Relaxed structures: Ga2Al2SiO8

One point defect at a time was put into Ga2Al2SiO8: O vacancy (next to 1 Al and 2 Si); O vacancy (next to 1 Al and 3 Ga); Li interstitial. The perfect cell has 39 atoms. Its lattice was held, and the atoms relaxed.

A neutral O vacancy (next to 1 Al and 2 Si) in Ga2Al2SiO8 (C2/m), 39-atom cell, relaxed in PBEsol:
38
Lattice="6.0691 -4.3728 0.0092 6.0691 4.3728 0.0092 0.7098 4.3728 7.4646" pbc="T T T"
Si 5.949 1.622 0.067
O 5.12 0.116 0.54
O 5.092 -2.922 0.561
O 4.973 2.948 0.599
O 6.963 1.478 1.443
O 6.936 -1.446 1.483
O 6.871 4.367 1.553
Al 4.168 0.019 2.049
Al 10.237 1.469 2.07
Al 4.089 2.929 2.138
O 9.246 0.034 2.223
O 3.17 1.448 2.225
O 9.289 2.934 2.173
Ga 7.316 0.017 2.649
Ga 1.258 1.449 2.679
Ga 7.379 2.917 2.675
O 5.345 0.009 3.41
O 11.402 1.453 3.452
O 5.295 2.872 3.453
O 7.548 1.454 3.989
O 1.461 2.918 4.008
O 7.506 4.335 4.073
Ga 5.413 1.433 4.827
Ga 11.59 2.918 4.793
Ga 5.548 4.344 4.793
O 9.693 2.888 5.246
O 3.618 4.32 5.228
O 3.505 1.367 5.348
Al 8.743 1.42 5.325
Al 2.619 2.876 5.393
Al 8.579 4.257 5.599
O 5.931 -0.004 5.939
O 6.079 5.819 5.93
O 5.905 2.886 5.959
O 7.849 1.379 6.859
O 7.759 7.357 6.913
Si 6.943 2.919 7.355
Si 6.787 0.058 7.461

A neutral O vacancy (next to 1 Al and 3 Ga) in Ga2Al2SiO8 (C2/m), 39-atom cell, relaxed in PBEsol:
38
Lattice="6.0691 -4.3728 0.0092 6.0691 4.3728 0.0092 0.7098 4.3728 7.4646" pbc="T T T"
Si 6.098 -1.458 0.014
Si 12.131 0 0.023
Si 6.098 1.458 0.014
O 5.046 -2.921 0.58
O 5.071 0 0.58
O 5.046 2.921 0.58
O 6.903 -1.478 1.547
O 6.903 1.478 1.547
O 6.896 4.373 1.54
Al 4.151 0 2.088
Al 10.216 1.452 2.107
Al 4.146 2.921 2.098
O 3.201 1.459 2.209
O 9.27 2.914 2.218
O 9.255 0 2.254
Ga 7.325 0 2.663
Ga 1.286 1.418 2.72
Ga 7.355 2.955 2.729
O 5.333 0 3.442
O 11.395 1.438 3.476
O 5.326 2.935 3.467
O 7.516 1.453 4.046
O 1.447 2.92 4.037
Ga 5.51 1.45 4.81
Ga 11.579 2.923 4.819
Ga 5.448 4.373 4.847
O 3.574 1.438 5.208
O 9.643 2.935 5.217
Al 8.603 4.373 5.233
O 3.577 4.373 5.282
Al 8.703 1.472 5.391
Al 2.634 2.901 5.382
O 5.966 2.914 5.948
O 5.966 5.831 5.948
O 5.963 0 5.95
O 7.81 1.463 6.909
O 7.819 4.373 6.861
O 7.81 7.283 6.909

A neutral Li interstitial in Ga2Al2SiO8 (C2/m), 39-atom cell, relaxed in PBEsol:
40
Lattice="6.0691 -4.3728 0.0092 6.0691 4.3728 0.0092 0.7098 4.3728 7.4646" pbc="T T T"
Si 6.056 -1.456 0.009
Si 6.056 1.456 0.009
O 4.995 -2.926 0.567
O 5.038 0 0.555
O 4.995 2.926 0.567
O 6.862 -1.465 1.528
O 6.862 1.465 1.528
O 6.875 4.373 1.538
O 9.243 0 2.05
Al 4.14 0 2.082
Al 10.214 1.473 2.135
Al 4.145 2.9 2.126
O 3.175 1.452 2.222
O 9.245 2.921 2.231
Ga 7.32 0 2.674
Ga 1.26 1.464 2.657
Ga 7.329 2.909 2.666
O 5.322 0 3.445
O 11.372 1.457 3.475
O 5.303 2.916 3.465
O 7.546 1.455 4.043
O 1.477 2.918 4.033
O 7.483 4.373 4.001
Ga 5.535 1.457 4.794
Ga 11.604 2.916 4.804
Ga 5.502 4.373 4.816
O 3.602 4.373 5.269
Al 8.63 4.373 5.316
O 3.598 1.421 5.359
Al 8.725 1.466 5.404
Al 2.656 2.907 5.395
O 9.668 2.952 5.368
O 5.988 2.915 5.945
O 5.988 5.831 5.945
O 5.885 0 6.007
O 7.804 1.434 6.915
O 7.859 4.373 6.92
O 7.804 7.312 6.915
Li 10.293 4.373 7.283
Si 0.775 4.373 7.462
